Relaxed structures: Ga3AlN4

Films of Ga3AlN4 with (11-20) faces were cut to different thicknesses. Each has the bulk's composition, and bare surfaces. The in-plane lattice was held at the bulk's, and all atoms relaxed.

The (11-20) surface of Ga3AlN4 (P3m1), 4.8 Å film, relaxed in PBE (VASP):
24
Lattice="10.3881 0 0 0 5.5342 0 0 0 16.1952" pbc="T T F"
N 3.263 0.95 6.449
N 8.54 0.955 6.473
N 0.645 4.607 6.55
N 5.898 4.573 6.451
Ga 5.1 0.725 6.648
Al 10.314 0.738 6.706
Ga 2.481 4.788 6.658
Ga 7.732 4.813 6.653
N 0.633 1.843 8.098
N 5.884 1.829 8.098
Ga 2.629 1.855 8.098
Ga 7.864 1.864 8.098
Al 0.046 3.666 8.098
N 3.281 3.686 8.098
Ga 5.26 3.669 8.098
N 8.518 3.698 8.098
Ga 5.1 0.725 9.547
Al 10.314 0.738 9.489
Ga 2.481 4.788 9.537
Ga 7.732 4.813 9.542
N 0.645 4.607 9.645
N 3.263 0.95 9.747
N 8.54 0.955 9.723
N 5.898 4.573 9.744

The (11-20) surface of Ga3AlN4 (P3m1), 6.4 Å film, relaxed in PBE (VASP):
32
Lattice="10.3881 0 0 0 5.5342 0 0 0 17.7928" pbc="T T F"
N 3.265 0.937 6.454
N 8.535 0.936 6.478
N 5.897 4.593 6.462
N 0.647 4.629 6.585
Ga 5.095 0.733 6.697
Ga 2.478 4.791 6.712
Ga 7.727 4.804 6.709
Al 10.298 0.736 6.768
Ga 2.6 1.859 8.019
Ga 7.842 1.869 8.012
Al 0.031 3.662 8.049
Ga 5.231 3.666 8.017
N 0.617 1.843 8.1
N 5.875 1.833 8.082
N 3.262 3.687 8.089
N 8.512 3.696 8.089
Al 0.031 0.895 9.744
N 3.262 0.92 9.704
N 8.512 0.929 9.704
N 0.617 4.61 9.693
N 5.875 4.6 9.711
Ga 5.231 0.898 9.775
Ga 2.6 4.626 9.774
Ga 7.842 4.636 9.781
Al 10.298 3.503 11.024
Ga 2.478 2.024 11.081
Ga 7.727 2.037 11.084
Ga 5.095 3.5 11.095
N 0.647 1.862 11.208
N 5.897 1.826 11.331
N 3.265 3.704 11.339
N 8.535 3.703 11.315

The (11-20) surface of Ga3AlN4 (P3m1), 8.0 Å film, relaxed in PBE (VASP):
40
Lattice="10.3881 0 0 0 5.5342 0 0 0 19.3904" pbc="T T F"
N 3.258 0.942 6.449
N 8.532 0.941 6.477
N 5.893 4.591 6.453
N 0.641 4.629 6.593
Ga 5.09 0.732 6.674
Ga 2.471 4.795 6.695
Ga 7.722 4.808 6.687
Al 10.294 0.739 6.767
Ga 2.602 1.851 8.041
Ga 7.845 1.856 8.039
Ga 5.234 3.677 8.036
N 0.616 1.85 8.108
N 5.871 1.839 8.069
Al 0.029 3.67 8.078
N 3.262 3.682 8.074
N 8.508 3.688 8.076
Al 0.027 0.907 9.695
N 3.232 0.935 9.695
Ga 5.215 0.91 9.695
N 8.501 0.942 9.695
N 0.595 4.59 9.695
Ga 2.585 4.611 9.695
N 5.86 4.588 9.695
Ga 7.838 4.622 9.695
N 0.616 1.85 11.282
N 5.871 1.839 11.321
Ga 2.602 1.851 11.35
Al 0.029 3.67 11.312
N 3.262 3.682 11.316
N 8.508 3.688 11.314
Ga 7.845 1.856 11.351
Ga 5.234 3.677 11.355
Al 10.294 0.739 12.623
Ga 5.09 0.732 12.716
Ga 2.471 4.795 12.696
Ga 7.722 4.808 12.703
N 0.641 4.629 12.797
N 3.258 0.942 12.942
N 8.532 0.941 12.913
N 5.893 4.591 12.937
